Relaxed structures: Li2MnBr4

In Li2MnBr4, one Br atom in 16 (5-fold site) was replaced by Cl or Se. All runs used one cell of 28 atoms, in which the atoms and the lattice relaxed.

Cl substituting for Br (5-fold site) in Li2MnBr4 (Cmmm), 1 in 16, spin-polarized, relaxed in r2SCAN:
{"group": "Imm2", "cell": {"a": 7.74, "b": 15.428, "c": 11.038}, "sites": [["Br", "2a", 0, 0, 0.2581], ["Br", "2b", 0, 0.5, 0.2569], ["Br", "2b", 0, 0.5, 0.7433], ["Br", "4d", 0, 0.2491, 0.7429], ["Br", "4d", 0, 0.2503, 0.2574], ["Br", "8e", 0.2415, 0.1247, 0.5015], ["Br", "8e", 0.2424, 0.3754, 0.4995], ["Cl", "2a", 0, 0, 0.7339], ["Li", "8e", 0.2417, 0.121, 0.7502], ["Li", "8e", 0.248, 0.1256, 0.2504], ["Mn", "2a", 0, 0, 0.5022], ["Mn", "2b", 0, 0.5, 0.5007], ["Mn", "4d", 0, 0.2502, 0.499]]}

Cl substituting for Br (5-fold site) in Li2MnBr4 (Cmmm), 1 in 16, spin-polarized, relaxed in PBEsol:
{"group": "Imm2", "cell": {"a": 7.639, "b": 15.19, "c": 10.878}, "sites": [["Br", "2a", 0, 0, 0.2576], ["Br", "2b", 0, 0.5, 0.2566], ["Br", "2b", 0, 0.5, 0.7442], ["Br", "4d", 0, 0.2492, 0.7434], ["Br", "4d", 0, 0.251, 0.2568], ["Br", "8e", 0.242, 0.1249, 0.5011], ["Br", "8e", 0.2429, 0.3754, 0.4998], ["Cl", "2a", 0, 0, 0.7339], ["Li", "8e", 0.2419, 0.121, 0.7502], ["Li", "8e", 0.2483, 0.1256, 0.2505], ["Mn", "2a", 0, 0, 0.502], ["Mn", "2b", 0, 0.5, 0.501], ["Mn", "4d", 0, 0.2503, 0.4989]]}

Cl substituting for Br (5-fold site) in Li2MnBr4 (Cmmm), 1 in 16, spin-polarized, relaxed in r2SCAN+rVV10:
{"group": "Imm2", "cell": {"a": 7.646, "b": 15.305, "c": 10.92}, "sites": [["Br", "2a", 0, 0, 0.2562], ["Br", "2b", 0, 0.5, 0.2551], ["Br", "2b", 0, 0.5, 0.7453], ["Br", "4d", 0, 0.2492, 0.7447], ["Br", "4d", 0, 0.2506, 0.2554], ["Br", "8e", 0.2446, 0.1248, 0.5014], ["Br", "8e", 0.2458, 0.3755, 0.4995], ["Cl", "2a", 0, 0, 0.7358], ["Li", "8e", 0.2416, 0.1208, 0.7504], ["Li", "8e", 0.2481, 0.1257, 0.2504], ["Mn", "2a", 0, 0, 0.5019], ["Mn", "2b", 0, 0.5, 0.5008], ["Mn", "4d", 0, 0.2503, 0.4989]]}

Cl substituting for Br (5-fold site) in Li2MnBr4 (Cmmm), 1 in 16, spin-polarized, relaxed in HSE06:
{"group": "Imm2", "cell": {"a": 7.777, "b": 15.479, "c": 11.086}, "sites": [["Br", "2a", 0, 0, 0.2574], ["Br", "2a", 0, 0, 0.7424], ["Br", "2b", 0, 0.5, 0.741], ["Br", "4d", 0, 0.2502, 0.7419], ["Br", "4d", 0, 0.2509, 0.2577], ["Br", "8e", 0.2402, 0.3753, 0.4983], ["Br", "8e", 0.2411, 0.1246, 0.5006], ["Cl", "2b", 0, 0.5, 0.2666], ["Li", "8e", 0.2416, 0.379, 0.25], ["Li", "8e", 0.2476, 0.3744, 0.7497], ["Mn", "2a", 0, 0, 0.4994], ["Mn", "2b", 0, 0.5, 0.4976], ["Mn", "4d", 0, 0.2499, 0.5009]]}

Se substituting for Br (5-fold site) in Li2MnBr4 (Cmmm), 1 in 16, spin-polarized, relaxed in r2SCAN:
{"group": "Imm2", "cell": {"a": 7.792, "b": 15.481, "c": 10.966}, "sites": [["Br", "2a", 0, 0, 0.2567], ["Br", "2a", 0, 0, 0.743], ["Br", "2b", 0, 0.5, 0.73], ["Br", "4d", 0, 0.2477, 0.257], ["Br", "4d", 0, 0.2495, 0.7433], ["Br", "8e", 0.2374, 0.3765, 0.5001], ["Br", "8e", 0.2422, 0.1246, 0.5], ["Li", "8e", 0.2409, 0.3811, 0.2507], ["Li", "8e", 0.2491, 0.1271, 0.2505], ["Mn", "2a", 0, 0, 0.5005], ["Mn", "2b", 0, 0.5, 0.4912], ["Mn", "4d", 0, 0.2488, 0.5009], ["Se", "2b", 0, 0.5, 0.2713]]}

Se substituting for Br (5-fold site) in Li2MnBr4 (Cmmm), 1 in 16, spin-polarized, relaxed in PBEsol:
{"group": "Imm2", "cell": {"a": 7.689, "b": 15.233, "c": 10.794}, "sites": [["Br", "2a", 0, 0, 0.2559], ["Br", "2a", 0, 0, 0.7439], ["Br", "2b", 0, 0.5, 0.7281], ["Br", "4d", 0, 0.2481, 0.2564], ["Br", "4d", 0, 0.2488, 0.7442], ["Br", "8e", 0.2376, 0.3762, 0.5006], ["Br", "8e", 0.2426, 0.1246, 0.4998], ["Li", "8e", 0.242, 0.3802, 0.2508], ["Li", "8e", 0.2489, 0.127, 0.2504], ["Mn", "2a", 0, 0, 0.5008], ["Mn", "2b", 0, 0.5, 0.4899], ["Mn", "4d", 0, 0.2489, 0.5008], ["Se", "2b", 0, 0.5, 0.2724]]}

Se substituting for Br (5-fold site) in Li2MnBr4 (Cmmm), 1 in 16, spin-polarized, relaxed in r2SCAN+rVV10:
{"group": "Imm2", "cell": {"a": 7.694, "b": 15.355, "c": 10.848}, "sites": [["Br", "2a", 0, 0, 0.2679], ["Br", "2b", 0, 0.5, 0.255], ["Br", "2b", 0, 0.5, 0.7451], ["Br", "4d", 0, 0.2509, 0.2548], ["Br", "4d", 0, 0.2523, 0.7449], ["Br", "8e", 0.2407, 0.1236, 0.4997], ["Br", "8e", 0.2457, 0.3754, 0.5], ["Li", "8e", 0.2416, 0.1196, 0.7497], ["Li", "8e", 0.2494, 0.3732, 0.7495], ["Mn", "2a", 0, 0, 0.5089], ["Mn", "2b", 0, 0.5, 0.4992], ["Mn", "4d", 0, 0.2512, 0.4993], ["Se", "2a", 0, 0, 0.7306]]}
